Relaxed structures: Ba3HfZr2O9

In Ba3HfZr2O9, every Hf atom was replaced by Ti or Pb. Each began in the structure of Ba3HfZr2O9, and the atoms and the lattice relaxed within its symmetry.

Ba3HfZr2O9 (P-3m1), relaxed in HSE06 (our DFT code):
{"group": "P-3m1", "cell": {"a": 5.92, "c": 7.251}, "sites": [["Ba", "1a", 0, 0, 0], ["Ba", "2d", "1/3", "2/3", 0.3331], ["Hf", "1b", 0, 0, 0.5], ["O", "3e", 0, 0.5, 0], ["O", "6i", 0.1663, 0.3325, 0.6661], ["Zr", "2d", "1/3", "2/3", 0.8327]]}

Ba3HfZr2O9 (P-3m1), relaxed in PBEsol (our DFT code):
{"group": "P-3m1", "cell": {"a": 5.901, "c": 7.228}, "sites": [["Ba", "1a", 0, 0, 0], ["Ba", "2d", "1/3", "2/3", 0.333], ["Hf", "1b", 0, 0, 0.5], ["O", "3e", 0, 0.5, 0], ["O", "6i", 0.1661, 0.3322, 0.6659], ["Zr", "2d", "1/3", "2/3", 0.8324]]}

Ba3HfZr2O9 (P-3m1), relaxed in vdW-DF3-opt2 (Quantum ESPRESSO):
{"group": "P-3m1", "cell": {"a": 5.935, "c": 7.269}, "sites": [["Ba", "1a", 0, 0, 0], ["Ba", "2d", "1/3", "2/3", 0.3329], ["Hf", "1b", 0, 0, 0.5], ["O", "3e", 0, 0.5, 0], ["O", "6i", 0.1659, 0.3319, 0.6657], ["Zr", "2d", "1/3", "2/3", 0.8322]]}

Ba3TiZr2O9 (P-3m1), relaxed in HSE06 (our DFT code):
{"group": "P-3m1", "cell": {"a": 5.821, "c": 7.136}, "sites": [["Ba", "1a", 0, 0, 0], ["Ba", "2d", "1/3", "2/3", 0.3362], ["O", "3e", 0, 0.5, 0], ["O", "6i", 0.1612, 0.3224, 0.6596], ["Ti", "1b", 0, 0, 0.5], ["Zr", "2d", "1/3", "2/3", 0.8273]]}

Ba3TiZr2O9 (P-3m1), relaxed in vdW-DF3-opt2 (Quantum ESPRESSO):
{"group": "P-3m1", "cell": {"a": 5.845, "c": 7.165}, "sites": [["Ba", "1a", 0, 0, 0], ["Ba", "2d", "1/3", "2/3", 0.3356], ["O", "3e", 0, 0.5, 0], ["O", "6i", 0.1613, 0.3227, 0.6598], ["Ti", "1b", 0, 0, 0.5], ["Zr", "2d", "1/3", "2/3", 0.8271]]}

Ba3PbZr2O9 (P-3m1), relaxed in vdW-DF3-opt2 (Quantum ESPRESSO):
{"group": "P-3m1", "cell": {"a": 5.988, "c": 7.337}, "sites": [["Ba", "1a", 0, 0, 0], ["Ba", "2d", "1/3", "2/3", 0.3356], ["O", "3e", 0, 0.5, 0], ["O", "6i", 0.17, 0.3399, 0.6716], ["Pb", "1b", 0, 0, 0.5], ["Zr", "2d", "1/3", "2/3", 0.8373]]}
